Relaxed structures: NiSi2

Biaxial strain was applied to NiSi2 in the (001) plane. Positive strain is tensile. The atoms and the rest of the lattice relaxed, so that the only stress is the imposed one.

NiSi2 (Fm-3m), -0.75% biaxial strain in the (001) plane, relaxed in PBE (VASP):
{"group": "I4/mmm", "cell": {"a": 3.821, "c": 5.508}, "sites": [["Ni", "2a", 0, 0, 0], ["Si", "4d", 0, 0.5, 0.25]]}

NiSi2 (Fm-3m), +0.75% biaxial strain in the (001) plane, relaxed in PBE (VASP):
{"group": "I4/mmm", "cell": {"a": 3.879, "c": 5.382}, "sites": [["Ni", "2a", 0, 0, 0], ["Si", "4d", 0, 0.5, 0.25]]}

NiSi2 (Fm-3m), +1.5% biaxial strain in the (001) plane, relaxed in PBE (VASP):
{"group": "I4/mmm", "cell": {"a": 3.908, "c": 5.327}, "sites": [["Ni", "2a", 0, 0, 0], ["Si", "4d", 0, 0.5, 0.25]]}

NiSi2 (Fm-3m), +1.5% biaxial strain in the (001) plane, other dimensions held, relaxed in PBE (VASP):
{"group": "I4/mmm", "cell": {"a": 3.908, "c": 5.445}, "sites": [["Ni", "2a", 0, 0, 0], ["Si", "4d", 0, 0.5, 0.25]]}
